Relaxed structures: Sn4Se3S5

Sheets with different numbers of (001) layers were taken from layered Sn4Se3S5, stacked as in the bulk. Indices refer to the conventional cell of the ordered crystal (Cm). On the hexagonal axes of the simpler crystal in which S and Se aren't told apart, (001) is of the type {0001}. Each sheet stands free in vacuum, and its atoms and in-plane lattice relaxed.

Sn4Se3S5 (Cm), relaxed in PBE+D3(BJ) (GPAW):
{"group": "Cm", "cell": {"a": 12.9, "b": 7.456, "c": 5.889, "beta": 90.33}, "sites": [["S", "2a", 0.1661, 0, 0.748], ["S", "4b", 0.0845, 0.2489, 0.2455], ["S", "4b", 0.4164, 0.249, 0.7507], ["Se", "2a", 0.1648, 0.5, 0.7219], ["Se", "2a", 0.333, 0, 0.2743], ["Se", "2a", 0.3343, 0.5, 0.2715], ["Sn", "2a", 0.0011, 0, 0.9968], ["Sn", "2a", 0.4999, 0, 0.0018], ["Sn", "4b", 0.2495, 0.2488, 0.9966]]}
